Cd2GaAl2 (P2/m)

This crystal was modelled from Mg2GaAl2 (P2/m) by replacing Mg by Cd.

The geometry is from r2SCAN (our DFT code, 500 eV cutoff) under symmetry constraints. Values from PBEsol (our DFT code) follow a separate relaxation.

Computing times, on virtual CPUs of a shared AMD EPYC server
Method | k-points | One run
r2SCAN (our DFT code) | 9×13×6 | 82 s on 1 CPU
r2SCAN (VASP) | 9×13×6 | not given
PBEsol (our DFT code) | 9×13×6 | 49 s on 1 CPU
r2SCAN+rVV10 (VASP) | 9×13×6 | not given
mBEEF (VASP) | 9×13×6 | not given
HSE06 (our DFT code) | 7×11×5 | 58 s on 4 CPUs
One run is the wall time to compute the 5-atom cell from scratch, at fixed geometry with those k-points, plus any analysis of its bands, orbitals and charges, which differs between methods.

The relaxed crystal lies within 0.1 Å of the higher symmetry Cmmm. In a test of crystals so near a higher symmetry, about one in twenty had stopped over 1 meV per atom short of its minimum. The plasma energy is the unscreened one, from the bands' slopes on the Fermi surface, which was sampled on a fine grid of its own, and not on the k-mesh. It is not the plasmon's energy, which is shifted by transitions between bands. Among metals that have been measured, Drude fits to optical data mostly come within 10% of such values for simple and noble metals. They are up to about 40% lower for transition metals and their compounds, and lower still for strongly correlated ones. The mean over directions is a root mean square. The product ρλ of resistivity and mean free path follows from the Fermi surface alone, which was sampled on a fine grid of its own, and not on the k-mesh. It assumes one mean free path λ for all electrons, and gives neither ρ nor λ by itself. The smaller it is, the less resistivity a thin film's or wire's surfaces add. As a guide to real films it is rough: among metals that have been measured, fits to resistivity against thickness match it for some, and are larger for most, at times tenfold. The mean over directions is a harmonic one.

The crystal is monoclinic, P2/m (No. 10), with a = 4.837 Å, b = 2.959 Å, c = 7.272 Å, β = 109.2°. Its sites are Cd 2m (0.610, 0, 0.220); Al 2n (0.195, 1/2, 0.391); Ga 1b (0, 1/2, 0).

Formation energy (eV/atom): r2SCAN gives 0.206, PBEsol gives 0.148
Volume per atom (Å³): r2SCAN gives 19.66, PBEsol gives 19.39
Drude plasma energy (mean over directions), in eV: r2SCAN gives 10.17, PBEsol gives 10.09
Resistivity times mean free path, ρλ (mean over directions), in 10⁻¹⁶ Ω m²: r2SCAN gives 6.75, PBEsol gives 6.74

It has no band gap in r2SCAN. It has none in HSE06 either.

At 0 K, PBEsol finds it unstable, with imaginary vibration at the zone centre (down to 29i cm⁻¹). In r2SCAN it is unstable against its elements.